Computed properties of Rh2CuInB (P4/mmm)

This crystal was derived from Rh2NiInB (P4/mmm) by replacing Ni by Cu.

Structure relaxed by r2SCAN in our DFT code. Relaxed separately: PBEsol (our DFT code).

Computing times, on virtual CPUs of a shared AMD EPYC server
Method | k-points | One run
r2SCAN (our DFT code) | 9×9×9 | 34 s on 1 CPU
PBEsol (our DFT code) | 9×9×9 | 26 s on 1 CPU
r2SCAN+rVV10 (our DFT code) | 9×9×9 | 19 s on 1 CPU
OFR2 (VASP) | 9×9×9 | not given
HSE06 (our DFT code) | 7×7×7 | 44 s on 2 CPUs
One run is the wall time to compute the 5-atom cell from scratch, at fixed geometry with those k-points, plus any analysis of its bands, orbitals and charges, which differs between methods.

The plasma energy is the unscreened one, from the bands' slopes on the Fermi surface, which was sampled on a fine grid of its own, and not on the k-mesh. It is not the plasmon's energy, which is shifted by transitions between bands. Among metals that have been measured, Drude fits to optical data mostly come within 10% of such values for simple and noble metals. They are up to about 40% lower for transition metals and their compounds, and lower still for strongly correlated ones. The mean over directions is a root mean square. The product ρλ of resistivity and mean free path follows from the Fermi surface alone, which was sampled on a fine grid of its own, and not on the k-mesh. It assumes one mean free path λ for all electrons, and gives neither ρ nor λ by itself. The smaller it is, the less resistivity a thin film's or wire's surfaces add. As a guide to real films it is rough: among metals that have been measured, fits to resistivity against thickness match it for some, and are larger for most, at times tenfold. The mean over directions is a harmonic one, and can be far from the value in any one direction: here the values in the basal plane and along c differ by a factor of up to 2.1.

Property | Method and value
Formation energy (eV/atom) | r2SCAN gives −0.319, PBEsol gives −0.281
Volume per atom (Å³) | r2SCAN gives 13.49, PBEsol gives 13.30
Drude plasma energy (mean over directions), in eV | r2SCAN gives 4.62, PBEsol gives 4.52
Resistivity times mean free path, ρλ (mean over directions), in 10⁻¹⁶ Ω m² | r2SCAN gives 15.9, PBEsol gives 15.9

It has no band gap in r2SCAN. It has none in HSE06 either.

At 0 K, PBEsol finds an imaginary vibration in a supercell of 180 atoms, which may only come from too few k-points.

The crystal is tetragonal (P4/mmm). Its primitive cell in extended XYZ format, in Å:
5
Lattice="4.1023 0 0 0 4.1023 0 0 0 4.0085" pbc="T T T"
B 0 0 2.004
Cu 0 0 0
Rh 0 2.051 2.004
Rh 2.051 0 2.004
In 2.051 2.051 0